Relaxed structures: Ta2W2CN3

In Ta2W2CN3, one N atom in 12 (next to 6 W) was replaced by O, P or Se. All runs used one cell of 32 atoms, in which the atoms and the lattice relaxed.

O substituting for N (next to 6 W) in Ta2W2CN3 (P3m1), 1 in 12, relaxed in PBEsol:
{"group": "P3m1", "cell": {"a": 5.812, "c": 11.491}, "sites": [["C", "1a", 0, 0, 0.2457], ["C", "3d", 0.5005, 0.001, 0.2429], ["N", "1a", 0, 0, 0.5016], ["N", "1a", 0, 0, 0.7524], ["N", "3d", 0.0002, 0.5001, 0.995], ["N", "3d", 0.0006, 0.5003, 0.7533], ["N", "3d", 0.5001, 0.0001, 0.5028], ["O", "1a", 0, 0, 0.026], ["Ta", "1c", "2/3", "1/3", 0.3733], ["Ta", "1c", "2/3", "1/3", 0.6257], ["Ta", "3d", 0.1664, 0.3328, 0.6257], ["Ta", "3d", 0.1667, 0.3334, 0.3741], ["W", "1c", "2/3", "1/3", 0.1233], ["W", "1c", "2/3", "1/3", 0.8748], ["W", "3d", 0.1661, 0.3321, 0.8712], ["W", "3d", 0.1685, 0.337, 0.1275]]}

P substituting for N (next to 6 W) in Ta2W2CN3 (P3m1), 1 in 12, relaxed in PBEsol:
{"group": "P3m1", "cell": {"a": 5.874, "c": 11.483}, "sites": [["C", "1a", 0, 0, 0.2452], ["C", "3d", 0.5021, 0.0041, 0.2461], ["N", "1a", 0, 0, 0.5032], ["N", "1a", 0, 0, 0.7511], ["N", "3d", 0.0019, 0.5009, 0.997], ["N", "3d", 0.5001, 0.0003, 0.5033], ["N", "3d", 0.5025, 0.005, 0.7513], ["P", "1a", 0, 0, 0.9991], ["Ta", "1c", "2/3", "1/3", 0.3751], ["Ta", "1c", "2/3", "1/3", 0.6259], ["Ta", "3d", 0.1662, 0.3324, 0.626], ["Ta", "3d", 0.1663, 0.3325, 0.3751], ["W", "1c", "2/3", "1/3", 0.1262], ["W", "1c", "2/3", "1/3", 0.8757], ["W", "3d", 0.1727, 0.3453, 0.1294], ["W", "3d", 0.176, 0.352, 0.8713]]}

Se substituting for N (next to 6 W) in Ta2W2CN3 (P3m1), 1 in 12, relaxed in PBEsol:
{"group": "P3m1", "cell": {"a": 5.891, "c": 11.552}, "sites": [["C", "1a", 0, 0, 0.2468], ["C", "3d", 0.5022, 0.0043, 0.2481], ["N", "1a", 0, 0, 0.503], ["N", "1a", 0, 0, 0.7485], ["N", "3d", 0.0006, 0.5003, 0.9977], ["N", "3d", 0.5002, 0.0005, 0.5032], ["N", "3d", 0.5024, 0.0047, 0.7486], ["Se", "1a", 0, 0, 0.9983], ["Ta", "1c", "2/3", "1/3", 0.376], ["Ta", "1c", "2/3", "1/3", 0.625], ["Ta", "3d", 0.1659, 0.3317, 0.6255], ["Ta", "3d", 0.1661, 0.3322, 0.3759], ["W", "1c", "2/3", "1/3", 0.1266], ["W", "1c", "2/3", "1/3", 0.8745], ["W", "3d", 0.1758, 0.3516, 0.133], ["W", "3d", 0.1812, 0.3624, 0.8685]]}
